Relaxed structures: MgGePAs

Films of MgGePAs with (11-20) faces were cut to different thicknesses. Each has the bulk's composition, and bare surfaces. Indices refer to the conventional cell of the ordered crystal (R3m). The in-plane lattice was held at the bulk's, and all atoms relaxed.

MgGePAs (R3m), relaxed in PBEsol (GPAW):
{"group": "R3m", "cell": {"a": 4.018, "c": 20.318}, "sites": [["As", "3a", 0, 0, 0.62], ["Ge", "3a", 0, 0, 0.5044], ["Mg", "3a", 0, 0, 0.9993], ["P", "3a", 0, 0, 0.1263]]}

The (11-20) surface of MgGePAs (R3m), 4.0 Å film, relaxed in PBEsol (GPAW):
8
Lattice="7.159 -0.0016 0 -2.2539 6.5847 0 0 0 15.0076" pbc="T T F"
As 5.729 0.845 5.968
P 1.106 4.374 6.771
Ge 3.881 0.026 7.125
Mg -1.006 2.982 7.359
Mg -2.133 6.275 7.648
Ge 2.754 3.319 7.882
P 2.233 1.082 8.236
As 4.602 4.138 9.04

The (11-20) surface of MgGePAs (R3m), 6.0 Å film, relaxed in PBEsol (GPAW):
12
Lattice="7.159 -0.0016 0 -2.2539 6.5847 0 0 0 17.0151" pbc="T T F"
As 5.832 0.656 6.045
P 1.332 4.221 6.531
Mg -1.003 3.161 6.739
Ge 1.614 6.466 7.032
Mg 6.841 0.173 8.508
P 2.291 0.997 8.508
Ge 2.411 3.463 8.508
As 4.691 4.213 8.508
Ge 1.614 6.466 9.983
Mg -1.003 3.161 10.276
P 1.332 4.221 10.484
As 5.832 0.656 10.97

The (11-20) surface of MgGePAs (R3m), 8.0 Å film, relaxed in PBEsol (GPAW):
16
Lattice="7.159 -0.0016 0 -2.2539 6.5847 0 0 0 19.0227" pbc="T T F"
As 5.79 0.679 5.848
P 1.282 4.227 6.744
Mg 6.108 3.059 6.895
Ge 1.682 6.509 7.012
Mg 7.006 0.049 8.147
P 2.361 0.934 8.474
Ge 2.502 3.413 8.571
As 4.756 4.167 8.693
As 5.883 0.875 10.33
Ge 3.629 0.121 10.452
P 1.234 4.226 10.549
Mg 5.879 3.342 10.875
Ge 2.809 3.217 12.011
Mg 4.981 6.351 12.128
P 2.409 0.935 12.279
As 4.663 3.971 13.175
